Relaxed structures: SrLa

Films of SrLa with (11-20) faces were cut to different thicknesses. Each has the bulk's composition, and bare surfaces. The in-plane lattice was held at the bulk's, and all atoms relaxed.

The (11-20) surface of SrLa (P-6m2), 5.8 Å film, relaxed in PBEsol (Quantum ESPRESSO):
6
Lattice="6.4432 0 0 0 6.6712 0 0 0 16.8542" pbc="T T F"
Sr 0 3.883 6.146
La 3.222 0.564 6.759
Sr 0 0.547 8.427
La 3.222 3.9 8.427
La 3.222 0.564 10.096
Sr 0 3.883 10.709

The (11-20) surface of SrLa (P-6m2), 7.7 Å film, relaxed in PBEsol (Quantum ESPRESSO):
8
Lattice="6.4432 0 0 0 6.6712 0 0 0 18.7813" pbc="T T F"
Sr 0 3.518 6.208
La 3.222 0.909 6.849
Sr 0 0.054 8.504
La 3.222 4.413 8.666
La 3.222 1.078 10.115
Sr 0 3.39 10.277
La 3.222 4.245 11.932
Sr 0 0.182 12.573

The (11-20) surface of SrLa (P-6m2), 9.6 Å film, relaxed in PBEsol (Quantum ESPRESSO):
10
Lattice="6.4432 0 0 0 6.6712 0 0 0 20.7084" pbc="T T F"
Sr 0 3.555 6.103
La 3.222 1.095 7.031
Sr 0 0.06 8.359
La 3.222 4.391 8.442
La 3.222 0.715 10.354
Sr 0 3.321 10.354
Sr 0 0.06 12.349
La 3.222 4.391 12.266
La 3.222 1.095 13.678
Sr 0 3.555 14.605

The (11-20) surface of SrLa (P-6m2), 11.6 Å film, relaxed in PBEsol (Quantum ESPRESSO):
12
Lattice="6.4432 0 0 0 6.6712 0 0 0 22.6355" pbc="T T F"
Sr 0 3.497 6.076
La 3.222 1.21 7.202
Sr 0 0.018 8.372
La 3.222 4.382 8.479
Sr 0 3.281 10.188
La 3.222 0.954 10.385
La 3.222 4.289 12.251
Sr 0 6.616 12.448
La 3.222 1.046 14.156
Sr 0 3.354 14.264
La 3.222 4.546 15.433
Sr 0 0.162 16.56
